Computed properties of CeLu2In3 (P4/mmm)

This crystal was derived from LaY2In3 (P4/mmm) by replacing La by Ce, then replacing Y by Lu.

How was it computed?
PBEsol: plane-wave DFT (VASP), gave the structure
PET-OMat-S: machine-learned potential, relaxed for itself
LDA: all-electron DFT (FLEUR), at the PBEsol geometry

Computing times, on virtual CPUs of a shared AMD EPYC server
Method | k-points | One run
PBEsol (VASP) | 10×10×3 | not given
LDA (FLEUR) | 10×10×3 | 11 min on 2 CPUs
PET-OMat-S | n/a | under 1 s on 1 CPU
One run is the wall time to compute the 6-atom cell from scratch, at fixed geometry with those k-points, plus any analysis of its bands, orbitals and charges, which differs between methods.

PBEsol: Without U the 4f levels lie too near the Fermi level. LDA: The open 4f shell is treated as ordinary bands, which puts it at or too near the Fermi level, so gaps aren't realistic. The density of states is a broadened average over interpolated bands, and can be 20% or more from the value at the Fermi level itself. The spins were started parallel, and another order may lie lower.

What does the calculation predict?
Property | PBEsol | PET-OMat-S | LDA
Formation energy (eV/atom) | −0.414 | −0.398 | n/a
Spin moment per atom (μB) | 0.18 | n/a | 0.10
Volume per atom (Å³) | 24.44 | 26.06 | n/a
Bulk modulus (GPa) | n/a | 51 | n/a
Density of states at E_F (states/eV per atom) | 1.51 | n/a | 1.65

It has no band gap in PBEsol, and the states at the Fermi level are mainly Ce f. PBEsol in our DFT code has no result, as it didn't converge within the allowed steps. Local-orbital PBEsol in the program CP2K has no result, as it didn't converge within the allowed steps.

What is known of its stability?
At 0 K, PET-OMat-S finds no imaginary vibration in a supercell of 24 atoms.

Where are the atoms?
{"space_group": "P4/mmm (No. 123)", "abc_angstrom": [3.329, 3.329, 13.231], "angles": [90, 90, 90], "sites": [["Lu", "2g", 0, 0, 0.3385], ["In", "1d", 0.5, 0.5, 0.5], ["In", "2h", 0.5, 0.5, 0.1756], ["Ce", "1a", 0, 0, 0]]}